Relaxed structures from a DFT study of interstitial Cl in GeAsSe (Pnna)

They can include metastable forms and reference structures, such as a clean host or a free molecule. Learned potentials proposed many of the starting structures, and made any amorphous part.

A periodic cell (As32ClGe32Se32, charge +1), relaxed in r2SCAN+rVV10:
97
Lattice="10.1717 10.1885 0 10.1717 -10.1885 0 10.1717 0 -11.9088" pbc="T T T"
Se 17.495 1.585 -10.651
Se 15.592 -1.587 -10.598
Se 20.746 -1.617 -10.553
Se 25.79 -1.588 -10.581
Se 12.343 1.593 -10.622
Se 27.603 1.59 -10.583
Se 20.722 8.579 -10.593
Se 22.614 1.425 -10.483
As 19.924 -5.961 -10.359
As 23.287 -4.198 -10.357
As 14.857 4.239 -10.381
As 19.983 4.243 -10.357
As 18.226 5.969 -10.375
As 13.143 -4.178 -10.262
As 18.165 -4.227 -10.338
As 14.874 -5.949 -10.231
Ge 16.55 0.021 -9.156
Ge 11.456 0.001 -9.122
Ge 26.697 0.004 -9.091
Ge 21.643 -0.084 -8.988
Ge 18.888 2.546 -8.97
Ge 13.76 2.563 -8.972
Ge 18.84 -7.632 -8.927
Ge 24.401 -2.555 -8.905
Ge 14.233 -2.515 -8.868
Ge 19.27 -2.546 -8.935
Ge 19.291 7.648 -8.929
Ge 21.602 -5.079 -8.769
Ge 23.934 2.534 -8.837
Ge 16.55 5.081 -8.786
Ge 16.531 -5.056 -8.672
Ge 21.614 5.12 -8.709
As 14.891 0.918 -7.555
As 8.036 -0.865 -7.501
As 18.186 -0.853 -7.521
As 13.136 -0.818 -7.499
As 9.781 0.877 -7.528
As 19.938 0.884 -7.498
As 23.338 -0.918 -7.407
As 25.064 0.861 -7.436
Se 20.672 -3.512 -7.263
Se 12.356 3.515 -7.298
Se 17.46 3.487 -7.311
Se 15.683 6.675 -7.277
Se 17.428 -6.696 -7.246
Se 10.507 -3.478 -7.236
Se 15.664 -3.423 -7.2
Se 22.476 3.499 -7.223
Se 13.114 6.808 -4.862
Se 18.032 -3.525 -4.79
Se 9.633 3.462 -4.831
Se 14.918 3.444 -4.728
Se 14.863 -6.708 -4.635
Se 7.965 -3.478 -4.587
Se 13.04 -3.525 -4.647
Se 19.94 3.514 -4.647
As 15.617 -0.881 -4.459
As 20.736 -0.762 -4.541
As 12.297 0.767 -4.507
As 17.382 0.854 -4.476
As 5.487 -0.877 -4.371
As 10.506 -0.939 -4.409
As 7.215 0.872 -4.386
As 22.51 0.951 -4.442
Ge 14.214 5.272 -3.459
Ge 11.051 2.423 -3.253
Ge 8.758 5.088 -3.322
Ge 13.956 -5.103 -3.152
Ge 11.662 7.751 -3.174
Ge 8.885 -5.093 -3.136
Ge 16.717 -2.558 -3.054
Ge 11.192 -7.621 -2.986
Ge 11.644 -2.571 -2.973
Ge 6.104 2.542 -2.963
Ge 16.327 2.518 -3.003
Ge 6.595 -2.501 -2.902
Ge 19.07 0.007 -2.878
Ge 3.8 0.035 -2.816
Ge 8.885 0.01 -2.778
Ge 13.978 -0.02 -2.821
As 12.107 4.466 -2.397
As 10.424 6.126 -1.802
As 15.634 -4.196 -1.578
As 17.371 4.209 -1.553
As 7.216 4.25 -1.584
As 15.614 5.955 -1.558
As 12.291 -5.971 -1.535
As 10.549 -4.222 -1.529
Se 18.236 -1.673 -1.429
Se 2.852 -1.615 -1.409
Se 9.84 1.674 -1.362
Se 9.776 -8.615 -1.341
Se 13.047 -1.581 -1.323
Se 15.037 1.453 -1.329
Se 4.694 1.597 -1.289
Se 8 -1.542 -1.234
Cl 12.656 3.703 -0.465

A periodic cell (As16ClGe16Se16, charge +1), relaxed in r2SCAN+rVV10:
49
Lattice="10.1717 0 0 0 10.1885 0 0 0 11.9088" pbc="T T T"
Cl 2.232 6.392 0.523
Se 0.124 8.863 1.209
Se 7.143 1.674 1.323
Se 5.444 8.553 1.305
Se 2.193 1.654 1.392
As 8.085 5.912 1.524
As 9.851 4.19 1.578
As 4.818 4.058 1.717
As 3.153 5.712 2.321
Ge 1.206 0.031 2.792
Ge 6.318 0.018 2.803
Ge 9.097 7.697 2.886
Ge 8.667 2.524 2.968
Ge 3.569 2.478 3.146
Ge 4.193 7.753 3.137
Ge 6.481 5.1 3.227
Ge 1.08 4.939 3.453
As 9.737 0.888 4.442
As 2.862 9.301 4.438
As 7.989 9.316 4.388
As 4.677 0.805 4.508
Se 0.358 6.826 4.627
Se 7.37 3.52 4.698
Se 5.57 6.69 4.745
Se 2.145 3.397 4.864
Se 2.903 6.63 7.142
Se 4.777 3.445 7.181
Se 9.689 3.366 7.17
Se 7.913 6.639 7.189
As 2.095 0.851 7.365
As 0.353 9.267 7.409
As 5.487 9.287 7.43
As 7.237 0.845 7.474
Ge 3.785 5.019 8.626
Ge 8.824 5.019 8.618
Ge 0.985 2.473 8.819
Ge 1.485 7.594 8.793
Ge 6.126 2.502 8.909
Ge 6.523 7.597 8.879
Ge 3.775 0.01 8.954
Ge 8.884 10.117 9.066
As 2.077 4.154 10.185
As 0.336 5.903 10.152
As 7.182 4.225 10.3
As 5.401 5.916 10.27
Se 2.882 8.62 10.43
Se 9.805 1.532 10.544
Se 4.633 1.579 10.511
Se 7.96 8.519 10.54

A periodic cell (As16ClGe16Se16, atomic moments summing to 0.6 μB), relaxed in r2SCAN+rVV10:
49
Lattice="10.1717 0 0 0 10.1885 0 0 0 11.9088" pbc="T T T"
Se 5.432 8.622 1.161
Se 2.174 1.609 1.313
Se 7.285 1.657 1.277
Se 0.411 8.582 1.273
As 9.833 4.149 1.534
As 4.748 4.17 1.51
As 3.004 5.895 1.46
As 8.125 5.91 1.518
Ge 6.374 10.174 2.667
Ge 1.27 -0.001 2.782
Ge 4.044 7.649 2.839
Ge 9.184 7.608 2.937
Ge 3.634 2.525 2.962
Ge 8.696 2.531 2.991
Ge 1.346 5.056 3.077
Ge 6.398 5.096 3.095
As 4.73 0.829 4.342
As 2.96 9.278 4.346
As 7.962 9.261 4.298
As 9.741 0.815 4.4
Se 5.471 6.738 4.519
Se 2.268 3.527 4.63
Se 7.27 3.524 4.629
Se 0.455 6.627 4.562
Cl 9.144 8.001 6.889
Se 9.769 3.452 7.343
Se 7.242 6.022 7.262
Se 2.991 6.625 7.284
Se 4.632 3.395 7.549
As 5.494 9.321 7.535
As 0.663 9.623 7.538
As 7.235 0.92 7.559
As 2.451 1.243 7.638
Ge 8.753 5.032 8.784
Ge 1.557 7.742 8.832
Ge 3.764 5.107 8.945
Ge 6.481 7.569 8.951
Ge 8.988 0.055 9.068
Ge 1.052 2.658 9.071
Ge 3.912 0.051 9.219
Ge 6.181 2.517 9.152
As 0.248 6.183 10.227
Se 8.155 8.466 10.402
As 1.959 4.428 10.492
As 5.445 5.986 10.534
As 7.226 4.243 10.566
Se 2.91 8.606 10.593
Se 9.814 1.593 10.672
Se 4.88 1.464 10.829

A periodic cell (As16ClGe16Se16, atomic moments summing to 0.7 μB), relaxed in r2SCAN+rVV10:
49
Lattice="10.1717 0 0 0 10.1885 0 0 0 11.9088" pbc="T T T"
Se 7.312 1.462 1.221
Se 0.326 8.652 1.236
Se 2.122 1.626 1.31
Se 5.495 8.491 1.297
As 4.658 4.206 1.464
As 2.938 5.947 1.473
As 9.783 4.176 1.606
As 8.065 5.917 1.572
Ge 1.25 0.001 2.779
Ge 6.359 10.131 2.757
Ge 8.635 2.45 2.927
Ge 3.593 2.545 2.937
Ge 4.019 7.596 2.945
Ge 9.162 7.659 2.932
Ge 1.327 5.093 3.128
Ge 6.29 5.066 3.083
As 4.681 0.849 4.333
As 2.935 9.295 4.342
As 9.752 0.852 4.423
As 8.006 9.263 4.399
Se 6.92 3.209 4.454
Se 0.654 6.914 4.509
Se 2.256 3.546 4.645
Se 5.397 6.607 4.634
Cl 8.841 5.019 4.963
Se 4.745 3.519 7.316
Se 2.889 6.689 7.297
Se 9.863 3.471 7.405
Se 7.975 6.76 7.388
As 2.157 0.922 7.59
As 7.272 0.922 7.583
As 0.409 9.346 7.573
As 5.518 9.348 7.559
Ge 3.821 5.116 8.788
Ge 8.91 5.118 8.81
Ge 6.145 2.58 9.005
Ge 1.51 7.664 8.981
Ge 6.584 7.701 9.041
Ge 1.074 2.55 9.087
Ge 3.835 0.022 9.151
Ge 8.919 0.026 9.201
As 2.158 4.283 10.439
As 7.218 4.279 10.42
As 0.401 6.001 10.407
As 5.465 5.997 10.404
Se 4.703 1.633 10.649
Se 2.948 8.602 10.632
Se 9.834 1.577 10.731
Se 7.979 8.661 10.707

A periodic cell (As16ClGe16Se16, charge +1), relaxed in HSE06:
49
Lattice="10.1717 0 0 0 10.1885 0 0 0 11.9088" pbc="T T T"
Se 7.235 1.565 1.394
Se 5.429 8.553 1.434
Se 2.324 1.322 1.464
Se 0.417 8.494 1.455
As 4.682 4.193 1.73
As 9.736 4.223 1.654
As 2.969 5.948 1.721
As 7.994 5.922 1.671
Ge 6.346 10.164 2.884
Ge 8.659 2.516 3.029
Ge 1.294 10.067 2.976
Ge 3.585 2.477 3.105
Ge 4.055 7.607 3.12
Ge 9.102 7.597 3.063
Ge 1.238 5.073 3.247
Ge 6.348 5.063 3.294
As 4.702 0.827 4.531
As 9.747 0.845 4.458
As 8.011 9.284 4.46
As 2.969 9.242 4.57
Se 2.086 3.411 4.685
Se 7.255 3.434 4.711
Se 0.306 6.634 4.74
Se 5.494 6.691 4.758
Se 9.62 3.549 7.143
Se 2.912 6.767 7.144
Se 7.855 6.745 7.25
Se 4.727 3.454 7.306
As 0.407 9.421 7.422
As 2.207 0.927 7.459
As 7.243 0.915 7.522
As 5.507 9.356 7.536
Ge 4.028 5.278 8.566
Ge 0.871 2.521 8.708
Ge 8.769 5.145 8.671
Ge 1.508 7.763 8.812
Ge 6.15 2.543 9.002
Ge 6.591 7.726 8.999
Ge 3.836 0.046 9.128
Ge 8.923 0.042 9.094
As 1.922 4.515 9.658
As 0.237 6.186 10.195
As 7.196 4.296 10.37
As 5.457 6.031 10.388
Se 9.796 1.704 10.537
Se 2.899 8.592 10.53
Se 8.123 8.595 10.598
Se 4.867 1.477 10.666
Cl 2.312 3.615 11.564

A periodic cell (As16ClGe16Se16, net moment 1 μB), relaxed in HSE06:
49
Lattice="10.1717 0 0 0 10.1885 0 0 0 11.9088" pbc="T T T"
Cl 3.906 10.112 0.982
Se 7.297 1.497 1.341
Se 0.345 8.62 1.326
Se 1.85 1.866 1.476
As 2.992 5.901 1.542
Se 5.875 8.216 1.525
As 4.725 4.168 1.582
As 9.8 4.172 1.627
As 8.033 5.961 1.653
Ge 1.237 0 2.836
Ge 6.429 10.129 2.875
Ge 8.679 2.486 3.002
Ge 3.569 2.561 3.023
Ge 4.086 7.536 3.011
Ge 9.158 7.656 3.023
Ge 1.314 5.08 3.178
Ge 6.348 5.055 3.22
As 4.676 0.832 4.382
As 2.955 9.268 4.35
As 9.783 0.866 4.468
As 8.073 9.291 4.5
Se 7.25 3.423 4.645
Se 0.439 6.709 4.635
Se 2.255 3.571 4.714
Se 5.347 6.533 4.749
Se 2.871 6.679 7.149
Se 9.755 3.495 7.233
Se 4.74 3.577 7.154
Se 7.989 6.712 7.217
As 0.37 9.358 7.432
As 2.124 0.909 7.452
As 7.226 0.925 7.464
As 5.483 9.369 7.462
Ge 3.789 5.124 8.647
Ge 8.864 5.11 8.696
Ge 6.095 2.613 8.838
Ge 1.474 7.654 8.794
Ge 1.017 2.569 8.882
Ge 6.576 7.68 8.858
Ge 3.786 0.033 9.044
Ge 8.883 0.034 9.053
As 0.377 6.006 10.235
As 5.439 6.016 10.243
As 2.11 4.279 10.257
As 7.166 4.285 10.281
Se 9.777 1.626 10.542
Se 4.672 1.691 10.469
Se 2.849 8.588 10.457
Se 7.994 8.612 10.515

A periodic cell (As16ClGe16Se16, charge -1), relaxed in HSE06:
49
Lattice="10.1717 0 0 0 10.1885 0 0 0 11.9088" pbc="T T T"
Se 7.348 1.457 1.211
Se 0.143 8.734 1.185
Se 2.033 1.673 1.293
Se 5.465 8.501 1.295
As 4.609 4.273 1.469
As 2.84 5.93 1.536
As 9.707 4.206 1.631
As 8.001 5.933 1.654
Ge 1.16 0.018 2.722
Ge 6.317 10.179 2.716
Ge 3.536 2.593 2.89
Ge 3.964 7.603 2.906
Ge 8.537 2.532 3.004
Ge 9.119 7.697 2.953
Ge 6.236 5.051 3.145
Ge 1.172 5.127 3.233
As 4.623 0.893 4.253
As 2.858 9.31 4.251
As 9.693 0.865 4.388
Se 6.67 3.09 4.392
Se 0.754 7.153 4.412
As 7.938 9.31 4.371
Se 2.213 3.535 4.62
Se 5.326 6.643 4.619
Cl 9.121 4.763 4.883
Se 7.961 6.604 7.243
Se 4.652 3.43 7.333
Se 2.843 6.618 7.289
Se 9.83 3.348 7.41
As 5.492 9.314 7.518
As 2.139 0.885 7.614
As 7.233 0.884 7.567
As 0.404 9.322 7.561
Ge 8.872 5.033 8.742
Ge 3.755 5.049 8.784
Ge 6.588 7.597 8.885
Ge 6.09 2.521 8.992
Ge 1.471 7.608 8.95
Ge 1.018 2.477 9.118
Ge 3.822 10.136 9.139
Ge 8.888 10.162 9.16
As 0.329 5.949 10.348
As 5.448 5.964 10.313
As 2.089 4.248 10.43
As 7.175 4.24 10.357
Se 4.68 1.553 10.634
Se 2.925 8.518 10.592
Se 7.969 8.527 10.572
Se 9.793 1.468 10.739

A periodic cell (As16ClGe16Se16, charge +1), relaxed in DD-RSH-CAM:
49
Lattice="10.1717 0 0 0 10.1885 0 0 0 11.9088" pbc="T T T"
Se 7.233 1.565 1.391
Se 5.431 8.552 1.43
Se 2.326 1.323 1.461
Se 0.418 8.493 1.452
As 9.737 4.222 1.647
As 4.682 4.191 1.723
As 2.967 5.949 1.712
As 7.994 5.923 1.662
Ge 6.346 10.164 2.883
Ge 8.657 2.516 3.029
Ge 1.294 10.067 2.974
Ge 3.584 2.476 3.105
Ge 4.057 7.606 3.117
Ge 9.104 7.596 3.062
Ge 1.239 5.074 3.247
Ge 6.348 5.063 3.292
As 4.703 0.828 4.537
As 9.748 0.846 4.463
As 8.011 9.283 4.465
As 2.968 9.241 4.574
Se 2.086 3.412 4.688
Se 7.254 3.436 4.712
Se 0.306 6.633 4.742
Se 5.494 6.691 4.758
Se 9.62 3.55 7.142
Se 2.911 6.764 7.142
Se 7.855 6.744 7.25
Se 4.725 3.454 7.305
As 0.406 9.42 7.417
As 2.209 0.929 7.454
As 7.243 0.917 7.516
As 5.507 9.355 7.53
Ge 4.025 5.277 8.57
Ge 0.871 2.522 8.708
Ge 8.769 5.144 8.673
Ge 1.511 7.762 8.812
Ge 6.148 2.543 9.004
Ge 6.592 7.726 9
Ge 3.838 0.046 9.129
Ge 8.923 0.042 9.095
As 1.919 4.515 9.668
As 0.237 6.188 10.203
As 7.196 4.295 10.379
As 5.454 6.032 10.396
Se 9.796 1.706 10.539
Se 2.901 8.591 10.532
Se 8.123 8.596 10.601
Se 4.866 1.477 10.669
Cl 2.314 3.61 11.561

A periodic cell (As16ClGe16Se16, net moment 1 μB), relaxed in DD-RSH-CAM:
49
Lattice="10.1717 0 0 0 10.1885 0 0 0 11.9088" pbc="T T T"
Cl 3.906 10.112 0.985
Se 7.295 1.499 1.339
Se 0.348 8.619 1.324
Se 1.85 1.866 1.472
As 2.989 5.902 1.533
Se 5.878 8.215 1.522
As 4.726 4.168 1.577
As 9.801 4.172 1.617
As 8.033 5.962 1.644
Ge 1.238 0 2.835
Ge 6.429 10.129 2.874
Ge 8.678 2.488 3.001
Ge 3.567 2.56 3.024
Ge 4.088 7.535 3.01
Ge 9.16 7.655 3.021
Ge 1.313 5.079 3.177
Ge 6.35 5.055 3.219
As 4.676 0.832 4.389
As 2.954 9.265 4.357
As 9.781 0.866 4.471
As 8.071 9.288 4.506
Se 7.25 3.424 4.648
Se 0.44 6.708 4.637
Se 2.254 3.571 4.716
Se 5.348 6.532 4.75
Se 2.871 6.679 7.148
Se 9.754 3.496 7.231
Se 4.739 3.577 7.154
Se 7.989 6.71 7.214
As 2.125 0.912 7.446
As 0.371 9.357 7.427
As 7.226 0.927 7.459
As 5.482 9.368 7.454
Ge 3.788 5.125 8.649
Ge 8.864 5.11 8.697
Ge 6.094 2.615 8.84
Ge 1.475 7.652 8.795
Ge 1.015 2.57 8.883
Ge 6.579 7.68 8.857
Ge 3.787 0.032 9.044
Ge 8.883 0.034 9.054
As 0.376 6.006 10.244
As 5.439 6.017 10.249
As 2.111 4.278 10.266
As 7.168 4.285 10.291
Se 9.776 1.626 10.544
Se 4.67 1.692 10.471
Se 2.849 8.588 10.459
Se 7.996 8.611 10.518

A periodic cell (As16ClGe16Se16, charge -1), relaxed in DD-RSH-CAM:
49
Lattice="10.1717 0 0 0 10.1885 0 0 0 11.9088" pbc="T T T"
Se 7.348 1.458 1.212
Se 0.144 8.734 1.184
Se 2.033 1.673 1.294
Se 5.466 8.501 1.295
As 4.61 4.272 1.464
As 2.838 5.93 1.532
As 9.709 4.203 1.623
As 8.001 5.933 1.647
Ge 1.161 0.017 2.724
Ge 6.317 10.179 2.717
Ge 3.535 2.594 2.893
Ge 3.966 7.603 2.908
Ge 8.536 2.533 3.006
Ge 9.121 7.696 2.952
Ge 6.238 5.051 3.146
Ge 1.169 5.126 3.234
As 4.623 0.893 4.261
As 2.858 9.308 4.259
As 9.694 0.866 4.396
Se 6.67 3.091 4.397
Se 0.753 7.152 4.415
As 7.937 9.308 4.378
Se 2.213 3.537 4.623
Se 5.327 6.643 4.622
Cl 9.122 4.762 4.877
Se 7.961 6.602 7.239
Se 4.65 3.43 7.332
Se 2.843 6.618 7.286
Se 9.828 3.349 7.407
As 5.492 9.314 7.509
As 2.14 0.887 7.606
As 7.234 0.887 7.56
As 0.404 9.322 7.552
Ge 8.871 5.033 8.742
Ge 3.754 5.049 8.784
Ge 1.472 7.609 8.95
Ge 6.589 7.597 8.882
Ge 6.087 2.521 8.992
Ge 1.016 2.478 9.117
Ge 3.822 10.136 9.138
Ge 8.889 10.163 9.158
As 5.447 5.966 10.318
As 2.088 4.248 10.437
As 7.176 4.239 10.365
As 0.328 5.951 10.353
Se 4.679 1.553 10.636
Se 2.927 8.517 10.592
Se 7.97 8.527 10.571
Se 9.792 1.469 10.739

A periodic cell (As16ClGe16Se16, net moment 1 μB), relaxed in HSE06:
49
Lattice="10.1717 0 0 0 10.1885 0 0 0 11.9088" pbc="T T T"
Se 7.306 1.463 1.226
Se 0.325 8.65 1.24
Se 2.103 1.635 1.324
Se 5.509 8.478 1.304
As 4.659 4.2 1.462
As 2.943 5.932 1.483
As 9.775 4.176 1.617
As 8.063 5.913 1.572
Ge 6.366 10.123 2.748
Ge 1.247 10.182 2.773
Ge 8.633 2.44 2.92
Ge 3.58 2.553 2.93
Ge 4.033 7.583 2.935
Ge 9.174 7.643 2.925
Ge 1.323 5.089 3.127
Ge 6.293 5.061 3.071
As 4.672 0.839 4.295
As 2.941 9.284 4.318
As 9.744 0.835 4.403
Se 6.928 3.212 4.439
As 8.016 9.253 4.372
Se 0.664 6.915 4.489
Se 2.244 3.537 4.632
Se 5.41 6.603 4.614
Cl 8.815 5.003 4.954
Se 4.726 3.513 7.337
Se 2.902 6.706 7.316
Se 9.845 3.474 7.417
Se 7.998 6.776 7.398
As 2.147 0.923 7.627
As 7.265 0.922 7.619
As 0.413 9.354 7.598
As 5.526 9.356 7.588
Ge 3.817 5.122 8.794
Ge 8.91 5.127 8.813
Ge 6.133 2.589 9.014
Ge 1.521 7.67 8.989
Ge 6.603 7.704 9.045
Ge 1.056 2.562 9.092
Ge 3.84 0.03 9.165
Ge 8.922 0.03 9.214
As 2.156 4.289 10.43
As 7.214 4.293 10.406
As 0.408 6.002 10.396
As 5.469 6.004 10.392
Se 4.698 1.645 10.649
Se 2.963 8.598 10.627
Se 9.822 1.592 10.729
Se 7.99 8.661 10.706

A periodic cell (As16ClGe16Se16, net moment 1 μB), relaxed in DD-RSH-CAM:
49
Lattice="10.1717 0 0 0 10.1885 0 0 0 11.9088" pbc="T T T"
Se 7.305 1.463 1.227
Se 0.327 8.648 1.24
Se 2.102 1.635 1.324
Se 5.511 8.477 1.303
As 4.661 4.199 1.462
As 2.943 5.933 1.479
As 9.777 4.173 1.609
As 8.065 5.912 1.565
Ge 6.365 10.123 2.749
Ge 1.247 10.181 2.774
Ge 8.631 2.442 2.922
Ge 3.579 2.551 2.933
Ge 4.035 7.583 2.936
Ge 9.174 7.643 2.925
Ge 1.322 5.088 3.128
Ge 6.295 5.062 3.074
As 4.673 0.84 4.306
As 2.941 9.284 4.325
As 9.745 0.836 4.411
Se 6.93 3.215 4.446
As 8.014 9.252 4.38
Se 0.661 6.91 4.494
Se 2.244 3.537 4.635
Se 5.41 6.604 4.617
Cl 8.819 5.006 4.95
Se 4.724 3.512 7.334
Se 2.902 6.705 7.313
Se 9.844 3.474 7.414
Se 7.998 6.774 7.396
As 2.148 0.925 7.616
As 7.266 0.925 7.609
As 0.412 9.354 7.589
As 5.525 9.356 7.579
Ge 3.817 5.122 8.793
Ge 8.91 5.126 8.813
Ge 6.131 2.589 9.013
Ge 1.523 7.671 8.987
Ge 6.603 7.704 9.043
Ge 1.055 2.562 9.09
Ge 3.84 0.03 9.163
Ge 8.921 0.031 9.211
As 2.155 4.289 10.435
As 7.212 4.292 10.412
As 0.407 6.005 10.401
As 5.467 6.006 10.397
Se 2.965 8.598 10.627
Se 4.696 1.645 10.65
Se 9.82 1.592 10.729
Se 7.992 8.66 10.705

A periodic cell (As16ClGe16Se16, atomic moments summing to 0.7 μB), relaxed in r2SCAN+rVV10:
49
Lattice="10.1717 0 0 0 10.1885 0 0 0 11.9088" pbc="T T T"
Se 2.253 1.596 1.44
Se 7.277 1.571 1.377
Se 0.397 8.507 1.428
Se 5.468 8.572 1.354
As 4.712 4.185 1.648
As 9.822 4.177 1.643
As 2.968 5.917 1.623
As 8.083 5.913 1.602
Ge 1.295 10.162 2.865
Ge 6.373 10.159 2.855
Ge 8.693 2.514 3.046
Ge 4.052 7.623 3.022
Ge 3.624 2.543 3.112
Ge 9.149 7.578 3.07
Ge 6.388 5.085 3.203
Ge 1.297 5.069 3.254
As 4.722 0.844 4.492
As 9.78 0.833 4.466
As 2.955 9.285 4.469
As 8.026 9.267 4.459
Se 7.279 3.492 4.695
Se 5.482 6.687 4.684
Se 2.226 3.524 4.768
Se 0.332 6.605 4.764
Se 9.915 3.656 7.153
Se 2.828 6.608 7.188
Se 4.667 3.486 7.257
Se 7.995 6.749 7.254
As 7.189 0.896 7.396
As 5.473 9.309 7.431
As 2.138 0.918 7.545
As 0.407 9.346 7.515
Ge 3.777 5.1 8.733
Ge 8.908 5.13 8.698
Ge 6.109 2.531 8.889
Ge 1.008 2.647 8.899
Ge 1.512 7.621 8.89
Ge 6.575 7.695 8.915
Ge 8.828 0.059 9.034
Ge 3.853 10.181 9.073
As 7.229 4.219 10.281
As 0.359 6.016 10.348
As 5.455 6.011 10.302
Se 9.377 1.978 10.397
As 2.102 4.275 10.388
Se 3.242 8.312 10.447
Se 4.744 1.564 10.595
Se 7.959 8.693 10.585
Cl 1.18 0.076 10.938
